Relaxed structures: TaMoN2

Biaxial strain was applied to TaMoN2 in the (10-10) plane. Positive strain is tensile. The atoms and the rest of the lattice relaxed, so that the only stress is the imposed one.

TaMoN2 (P-3m1), -1.6% biaxial strain in the (10-10) plane, relaxed in PBEsol (Quantum ESPRESSO):
{"group": "C2/m", "cell": {"a": 5.026, "b": 2.818, "c": 5.639, "beta": 90.09}, "sites": [["Mo", "2a", 0, 0, 0], ["N", "4i", 0.1704, 0.5, 0.2475], ["Ta", "2c", 0, 0, 0.5]]}

TaMoN2 (P-3m1), -0.8% biaxial strain in the (10-10) plane, relaxed in PBEsol (Quantum ESPRESSO):
{"group": "C2/m", "cell": {"a": 4.992, "b": 2.841, "c": 5.685, "beta": 90.04}, "sites": [["Mo", "2a", 0, 0, 0], ["N", "4i", 0.1684, 0.5, 0.2475], ["Ta", "2c", 0, 0, 0.5]]}

TaMoN2 (P-3m1), +0.8% biaxial strain in the (10-10) plane, relaxed in PBEsol (Quantum ESPRESSO):
{"group": "C2/m", "cell": {"a": 4.932, "b": 2.887, "c": 5.777, "beta": 90.04}, "sites": [["Mo", "2a", 0, 0, 0], ["N", "4i", 0.1651, 0.5, 0.7524], ["Ta", "2c", 0, 0, 0.5]]}

TaMoN2 (P-3m1), +1.6% biaxial strain in the (10-10) plane, relaxed in PBEsol (Quantum ESPRESSO):
{"group": "C2/m", "cell": {"a": 4.905, "b": 2.91, "c": 5.823, "beta": 90.07}, "sites": [["Mo", "2a", 0, 0, 0], ["N", "4i", 0.1636, 0.5, 0.7525], ["Ta", "2c", 0, 0, 0.5]]}

TaMoN2 (P-3m1), +1.6% biaxial strain in the (10-10) plane, other dimensions held, relaxed in PBEsol (Quantum ESPRESSO):
{"group": "C2/m", "cell": {"a": 4.961, "b": 2.91, "c": 5.823, "beta": 90.0}, "sites": [["Mo", "2a", 0, 0, 0], ["N", "4i", 0.1649, 0.5, 0.7521], ["Ta", "2c", 0, 0, 0.5]]}
